Relaxed structures: Na2NiPbO4

One point defect at a time was put into Na2NiPbO4: Na vacancy (site 1 of 2); Pb-on-Ni antisite; H interstitial. The perfect cell has 32 atoms. Its lattice was held, and the atoms relaxed.

A neutral Na vacancy (site 1 of 2) in Na2NiPbO4 (P2/m), 32-atom cell, spin-polarized, relaxed in r2SCAN:
{"group": "C2/m", "cell": {"a": 10.882, "b": 12.938, "c": 6.523, "beta": 124.29}, "sites": [["Na", "2b", 0, 0.5, 0], ["Na", "4g", 0, 0.2472, 0], ["Na", "8j", 0.243, 0.1225, 0.9965], ["Ni", "2c", 0, 0, 0.5], ["Ni", "2d", 0, 0.5, 0.5], ["Ni", "4h", 0, 0.2511, 0.5], ["O", "4i", 0.2273, 0.5, 0.7092], ["O", "4i", 0.2348, 0, 0.716], ["O", "8j", 0.0112, 0.133, 0.3097], ["O", "8j", 0.0126, 0.3716, 0.3013], ["O", "8j", 0.2382, 0.2498, 0.7229], ["Pb", "8j", 0.2466, 0.1249, 0.4924]]}

A neutral Na vacancy (site 1 of 2) in Na2NiPbO4 (P2/m), 32-atom cell, spin-polarized, relaxed in PBEsol:
{"group": "C2/m", "cell": {"a": 10.899, "b": 12.939, "c": 6.523, "beta": 124.29}, "sites": [["Na", "2b", 0, 0.5, 0], ["Na", "4g", 0, 0.247, 0], ["Na", "8j", 0.2429, 0.1224, 0.9966], ["Ni", "2c", 0, 0, 0.5], ["Ni", "2d", 0, 0.5, 0.5], ["Ni", "4h", 0, 0.2509, 0.5], ["O", "4i", 0.2232, 0.5, 0.707], ["O", "4i", 0.2321, 0, 0.7154], ["O", "8j", 0.0102, 0.133, 0.3128], ["O", "8j", 0.0115, 0.3719, 0.3047], ["O", "8j", 0.2362, 0.2497, 0.7226], ["Pb", "8j", 0.2466, 0.1248, 0.4926]]}

A neutral Pb-on-Ni antisite in Na2NiPbO4 (P2/m), 32-atom cell, spin-polarized, relaxed in r2SCAN:
{"group": "C2/m", "cell": {"a": 10.882, "b": 12.938, "c": 6.523, "beta": 124.29}, "sites": [["Na", "2a", 0, 0, 0], ["Na", "2b", 0, 0.5, 0], ["Na", "4g", 0, 0.2592, 0], ["Na", "8j", 0.247, 0.3722, 0.9955], ["Ni", "2d", 0, 0.5, 0.5], ["Ni", "4h", 0, 0.2523, 0.5], ["O", "4i", 0.2363, 0.5, 0.2632], ["O", "4i", 0.2374, 0.5, 0.727], ["O", "8j", 0.0102, 0.3758, 0.2975], ["O", "8j", 0.0176, 0.1406, 0.2719], ["O", "8j", 0.2313, 0.2464, 0.7189], ["Pb", "2c", 0, 0, 0.5], ["Pb", "8j", 0.2452, 0.3728, 0.5051]]}

A neutral Pb-on-Ni antisite in Na2NiPbO4 (P2/m), 32-atom cell, spin-polarized, relaxed in PBEsol:
{"group": "C2/m", "cell": {"a": 10.899, "b": 12.939, "c": 6.523, "beta": 124.29}, "sites": [["Na", "2a", 0, 0, 0], ["Na", "2b", 0, 0.5, 0], ["Na", "4g", 0, 0.2587, 0], ["Na", "8j", 0.2466, 0.3722, 0.9947], ["Ni", "2d", 0, 0.5, 0.5], ["Ni", "4h", 0, 0.2527, 0.5], ["O", "4i", 0.235, 0.5, 0.7248], ["O", "4i", 0.237, 0.5, 0.2605], ["O", "8j", 0.0094, 0.3756, 0.3004], ["O", "8j", 0.0158, 0.141, 0.2732], ["O", "8j", 0.2284, 0.2466, 0.7171], ["Pb", "2c", 0, 0, 0.5], ["Pb", "8j", 0.2455, 0.3729, 0.5045]]}

A neutral H interstitial in Na2NiPbO4 (P2/m), 32-atom cell, spin-polarized, relaxed in r2SCAN:
33
Lattice="3.6735 0 5.3906 -5.4412 6.4691 -0.0021 -5.4412 -6.4691 -0.0021" pbc="T T T"
Na -8.177 -1.617 -0.003
Na 0.004 0 0.009
Na -2.754 1.555 0.015
Na -8.195 1.679 0.013
Na -5.437 3.235 0.007
O -4.482 -1.617 1.254
O -1.911 -3.252 1.535
O -7.343 0.05 1.477
O -1.911 0.017 1.535
O -1.902 3.185 1.479
O -4.547 4.852 1.548
O -4.494 -4.879 1.593
O -4.494 1.645 1.593
H -3.738 -1.617 1.882
Pb -6.364 -1.617 2.74
Pb -0.929 -1.617 2.682
Pb -6.337 1.598 2.682
Pb -0.896 1.637 2.684
Ni -3.632 3.27 2.68
Ni -3.632 6.433 2.68
Ni -3.593 -3.448 2.785
Ni -3.593 0.213 2.785
O -2.82 -1.617 3.713
O -2.711 -4.921 3.847
O -2.711 1.687 3.847
O -2.834 4.852 3.812
O -5.288 -3.34 3.91
O 0.031 -0.013 3.852
O -5.288 0.106 3.91
O -5.41 3.247 3.85
Na 0.982 -1.617 5.277
Na -1.822 -3.273 5.362
Na -1.822 0.038 5.362

A neutral H interstitial in Na2NiPbO4 (P2/m), 32-atom cell, spin-polarized, relaxed in PBEsol:
33
Lattice="3.676 0 5.3889 -5.4493 6.4693 0.0008 -5.4493 -6.4693 0.0008" pbc="T T T"
Na 0 -0.008 0.015
Na -8.203 1.637 0.005
Na -2.754 1.597 0.004
Na -5.45 3.243 0.016
O -4.582 -1.617 1.306
O -1.943 -3.266 1.522
O -7.344 -0.014 1.504
O -1.943 0.031 1.522
O -1.894 3.249 1.503
O -4.459 -4.903 1.604
O -4.459 1.668 1.604
O -4.508 4.852 1.582
H -3.854 -1.617 1.993
Pb -6.384 -1.617 2.731
Pb -0.932 -1.617 2.679
Pb -6.339 1.607 2.678
Pb -0.89 1.627 2.677
Ni -3.634 3.273 2.697
Ni -3.634 6.431 2.697
Ni -3.587 -3.452 2.766
Ni -3.587 0.218 2.766
O -2.854 -1.617 3.685
O -2.736 -4.933 3.838
O -5.297 -3.252 3.849
O -5.297 0.018 3.849
O -2.736 1.699 3.838
O -2.805 4.852 3.812
O 0.07 -0.007 3.862
O -5.379 3.242 3.863
Na -1.819 -3.28 5.347
Na 0.965 -1.617 5.305
Na -1.819 0.045 5.347
Na -4.506 -1.617 5.383
